Relaxed structures: TaTe2

Sheets with different numbers of (0001) layers were taken from layered TaTe2, stacked as in the bulk. Each sheet stands free in vacuum, and its atoms and in-plane lattice relaxed.

TaTe2 (R3m), relaxed in r2SCAN+D3(BJ):
{"group": "R3m", "cell": {"a": 3.682, "c": 20.793}, "sites": [["Ta", "3a", 0, 0, 0.0001], ["Te", "3a", 0, 0, 0.5796], ["Te", "3a", 0, 0, 0.7536]]}

TaTe2 (R3m), relaxed in rVV10:
{"group": "R3m", "cell": {"a": 3.736, "c": 20.96}, "sites": [["Ta", "3a", 0, 0, 0.9999], ["Te", "3a", 0, 0, 0.2456], ["Te", "3a", 0, 0, 0.4213]]}

A sheet of TaTe2 (R3m), 1 layer, relaxed in r2SCAN+D3(BJ):
3
Lattice="3.6923 0 0 -1.8462 3.1976 0 0 0 16.6833" pbc="T T F"
Te 1.846 1.066 6.532
Ta 0 0 8.343
Te 1.846 1.066 10.154

A sheet of TaTe2 (R3m), 1 layer, relaxed in rVV10:
3
Lattice="3.7352 0 0 -1.8676 3.2348 0 0 0 16.6833" pbc="T T F"
Te 1.868 1.078 6.498
Ta 0 0 8.343
Te 1.868 1.078 10.188

A sheet of TaTe2 (R3m), 2 layers, relaxed in r2SCAN+D3(BJ):
6
Lattice="3.6869 0 0 -1.8434 3.1929 0 0 0 23.6628" pbc="T T F"
Te 1.843 1.064 6.537
Ta 0 0 8.357
Te 1.843 1.064 10.16
Te 0 2.129 13.506
Ta 1.843 1.064 15.31
Te 0 2.129 17.126

A sheet of TaTe2 (R3m), 2 layers, relaxed in rVV10:
6
Lattice="3.7343 0 0 -1.8672 3.234 0 0 0 23.6628" pbc="T T F"
Te 1.867 1.078 6.478
Ta 0 0 8.332
Te 1.867 1.078 10.17
Te 0 2.156 13.496
Ta 1.867 1.078 15.335
Te 0 2.156 17.184

A sheet of TaTe2 (R3m), 3 layers, relaxed in r2SCAN+D3(BJ):
9
Lattice="3.6849 0 0 -1.8425 3.1913 0 0 0 30.6422" pbc="T T F"
Te 1.842 1.064 6.557
Ta 0 0 8.379
Te 1.842 1.064 10.182
Te 0 2.128 13.513
Ta 1.842 1.064 15.323
Te 0 2.128 17.129
Te 0 0 20.464
Ta 0 2.128 22.268
Te 0 0 24.087

A sheet of TaTe2 (R3m), 3 layers, relaxed in rVV10:
9
Lattice="3.7343 0 0 -1.8672 3.234 0 0 0 30.6422" pbc="T T F"
Te 1.867 1.078 6.465
Ta 0 0 8.321
Te 1.867 1.078 10.158
Te 0 2.156 13.478
Ta 1.867 1.078 15.324
Te 0 2.156 17.163
Te 0 0 20.488
Ta 0 2.156 22.326
Te 0 0 24.178
